Relaxed structures: TiO2

In TiO2, every Ti atom was replaced by C, Ge or Sn. Each began in the structure of TiO2, and the atoms and the lattice relaxed within its symmetry.

CO2 (Fd-3m), unstable to distortion according to a learned potential, relaxed in PBEsol (VASP):
{"group": "Fd-3m", "origin": 2, "cell": {"a": 6.316}, "sites": [["C", "8a", 0.125, 0.125, 0.125], ["O", "16c", 0, 0, 0]]}

GeO2 (Fd-3m), held on the lattice of TiO2, relaxed in PBEsol (VASP):
{"group": "Fd-3m", "origin": 2, "cell": {"a": 8.344}, "sites": [["Ge", "8a", 0.125, 0.125, 0.125], ["O", "16c", 0, 0, 0]]}
